Relaxed structures: Cd2OS

In Cd2OS, a fraction x of the Cd atoms was replaced by Zn. Every composition used one cell of 8 atoms with 4 of these sites, and the atoms and the lattice relaxed.

Cd2OS (I-42d), relaxed in HSE06 (our DFT code):
{"group": "I-42d", "cell": {"a": 5.493, "c": 10.776}, "sites": [["Cd", "8d", 0.1986, 0.75, 0.125], ["O", "4a", 0, 0, 0], ["S", "4b", 0, 0, 0.5]]}

Cd2OS (I-42d), relaxed in PBEsol (our DFT code):
{"group": "I-42d", "cell": {"a": 5.441, "c": 10.743}, "sites": [["Cd", "8d", 0.1996, 0.75, 0.125], ["O", "4a", 0, 0, 0], ["S", "4b", 0, 0, 0.5]]}

Cd2OS (I-42d), relaxed in r2SCAN (our DFT code):
{"group": "I-42d", "cell": {"a": 5.477, "c": 10.808}, "sites": [["Cd", "8d", 0.1974, 0.75, 0.125], ["O", "4a", 0, 0, 0], ["S", "4b", 0, 0, 0.5]]}

Cd2OS (I-42d), relaxed in SG4 (VASP):
{"group": "I-42d", "cell": {"a": 5.467, "c": 10.76}, "sites": [["Cd", "8d", 0.2007, 0.75, 0.125], ["O", "4a", 0, 0, 0], ["S", "4b", 0, 0, 0.5]]}

Cd2OS (I-42d), relaxed in r2SCAN+D3(BJ) (our DFT code):
{"group": "I-42d", "cell": {"a": 5.453, "c": 10.767}, "sites": [["Cd", "8d", 0.1973, 0.75, 0.125], ["O", "4a", 0, 0, 0], ["S", "4b", 0, 0, 0.5]]}

Cd2OS (I-42d), relaxed in vdW-DF2 (SIESTA):
{"group": "I-42d", "cell": {"a": 5.697, "c": 11.204}, "sites": [["Cd", "8d", 0.198, 0.75, 0.125], ["O", "4a", 0, 0, 0], ["S", "4b", 0, 0, 0.5]]}

ZnCd3O2S2 (C2), relaxed in PBEsol (our DFT code):
{"group": "C2", "cell": {"a": 11.563, "b": 5.352, "c": 5.278, "beta": 114.95}, "sites": [["Cd", "2b", 0, 0.0739, 0.5], ["Cd", "4c", 0.2491, 0.614, 0.8002], ["O", "4c", 0.1159, 0.8631, 0.8824], ["S", "4c", 0.1189, 0.3967, 0.3509], ["Zn", "2a", 0, 0.6785, 0]]}

ZnCd3O2S2 (C2), relaxed in r2SCAN (our DFT code):
{"group": "C2", "cell": {"a": 11.605, "b": 5.385, "c": 5.308, "beta": 114.76}, "sites": [["Cd", "2b", 0, 0.0714, 0.5], ["Cd", "4c", 0.249, 0.6134, 0.8028], ["O", "4c", 0.1155, 0.8634, 0.8826], ["S", "4c", 0.1192, 0.3979, 0.3509], ["Zn", "2a", 0, 0.6792, 0]]}

ZnCd3O2S2 (C2), relaxed in r2SCAN+D3(BJ) (our DFT code):
{"group": "C2", "cell": {"a": 11.549, "b": 5.363, "c": 5.281, "beta": 114.64}, "sites": [["Cd", "2b", 0, 0.0719, 0.5], ["Cd", "4c", 0.2488, 0.6126, 0.803], ["O", "4c", 0.1155, 0.8637, 0.8822], ["S", "4c", 0.1194, 0.3983, 0.3505], ["Zn", "2a", 0, 0.6789, 0]]}

ZnCdOS (Cc), relaxed in PBEsol (our DFT code):
{"group": "Cc", "cell": {"a": 7.379, "b": 7.398, "c": 6.106, "beta": 124.17}, "sites": [["Cd", "4a", 0.2804, 0.3525, 0.7484], ["O", "4a", 0.1382, 0.1068, 0.5011], ["S", "4a", 0.1035, 0.3595, 0.0003], ["Zn", "4a", 0.2279, 0.0962, 0.2502]]}

ZnCdOS (Cc), relaxed in r2SCAN (our DFT code):
{"group": "Cc", "cell": {"a": 7.421, "b": 7.442, "c": 6.118, "beta": 124.05}, "sites": [["Cd", "4a", 0.468, 0.1491, 0.7515], ["O", "4a", 0.112, 0.1059, 0.499], ["S", "4a", 0.1474, 0.3597, 0.9994], ["Zn", "4a", 0.0226, 0.096, 0.7501]]}

ZnCdOS (Cc), relaxed in SG4 (VASP):
{"group": "Cc", "cell": {"a": 7.404, "b": 7.425, "c": 6.109, "beta": 124.18}, "sites": [["Cd", "4a", 0.2802, 0.3533, 0.7482], ["O", "4a", 0.1383, 0.1067, 0.5012], ["S", "4a", 0.1029, 0.3589, 0.0003], ["Zn", "4a", 0.2285, 0.0965, 0.2502]]}

ZnCdOS (Cc), relaxed in r2SCAN+D3(BJ) (our DFT code):
{"group": "Cc", "cell": {"a": 7.39, "b": 7.412, "c": 6.085, "beta": 124.01}, "sites": [["Cd", "4a", 0.2822, 0.351, 0.7483], ["O", "4a", 0.1378, 0.1059, 0.5012], ["S", "4a", 0.1024, 0.3596, 0.0006], ["Zn", "4a", 0.2276, 0.0961, 0.25]]}

ZnCdOS (Cc), relaxed in vdW-DF2 (SIESTA):
{"group": "Cc", "cell": {"a": 7.722, "b": 7.73, "c": 6.393, "beta": 124.4}, "sites": [["Cd", "4a", 0.2806, 0.3514, 0.7494], ["O", "4a", 0.1386, 0.1066, 0.5005], ["S", "4a", 0.105, 0.3607, 0.0001], ["Zn", "4a", 0.2258, 0.0953, 0.2499]]}

Zn3CdO2S2 (C2), relaxed in PBEsol (our DFT code):
{"group": "C2", "cell": {"a": 11.094, "b": 5.035, "c": 5.107, "beta": 115.34}, "sites": [["Cd", "2a", 0, 0.934, 0], ["O", "4c", 0.1343, 0.1378, 0.4039], ["S", "4c", 0.131, 0.6031, 0.8679], ["Zn", "2b", 0, 0.3242, 0.5], ["Zn", "4c", 0.2497, 0.88, 0.6963]]}

Zn3CdO2S2 (C2), relaxed in r2SCAN+D3(BJ) (our DFT code):
{"group": "C2", "cell": {"a": 11.084, "b": 5.026, "c": 5.112, "beta": 115.14}, "sites": [["Cd", "2a", 0, 0.9392, 0], ["O", "4c", 0.1347, 0.1374, 0.4054], ["S", "4c", 0.1306, 0.6018, 0.8683], ["Zn", "2b", 0, 0.3237, 0.5], ["Zn", "4c", 0.2495, 0.8794, 0.6955]]}

Zn2OS (I-42d), relaxed in vdW-DF2 (SIESTA):
{"group": "I-42d", "cell": {"a": 5.171, "c": 10.213}, "sites": [["O", "4a", 0, 0, 0], ["S", "4b", 0, 0, 0.5], ["Zn", "8d", 0.1949, 0.75, 0.125]]}
